Relaxed structures: CaTiO3

The crystal structure of CaTiO3 was changed from Cmcm to Pm-3m, I4/mcm or Cmmm. The composition was held, and the atoms and the lattice relaxed within each structure's symmetry.

CaTiO3 (Cmcm), unstable to distortion according to a learned potential, relaxed in r2SCAN (VASP):
{"group": "Cmcm", "cell": {"a": 7.615, "b": 7.691, "c": 7.683}, "sites": [["Ca", "4c", 0, 0.0098, 0.75], ["Ca", "4c", 0, 0.4853, 0.25], ["O", "8e", 0.2058, 0, 0], ["O", "8f", 0, 0.2914, 0.5432], ["O", "8g", 0.2055, 0.2548, 0.25], ["Ti", "8d", 0.25, 0.25, 0]]}

CaTiO3 (Cmcm), unstable to distortion according to a learned potential, relaxed in PBE (Quantum ESPRESSO):
{"group": "Cmcm", "cell": {"a": 7.665, "b": 7.732, "c": 7.729}, "sites": [["Ca", "4c", 0, 0.009, 0.75], ["Ca", "4c", 0, 0.4849, 0.25], ["O", "8e", 0.2043, 0, 0], ["O", "8f", 0, 0.2927, 0.5442], ["O", "8g", 0.2044, 0.2555, 0.25], ["Ti", "8d", 0.25, 0.25, 0]]}
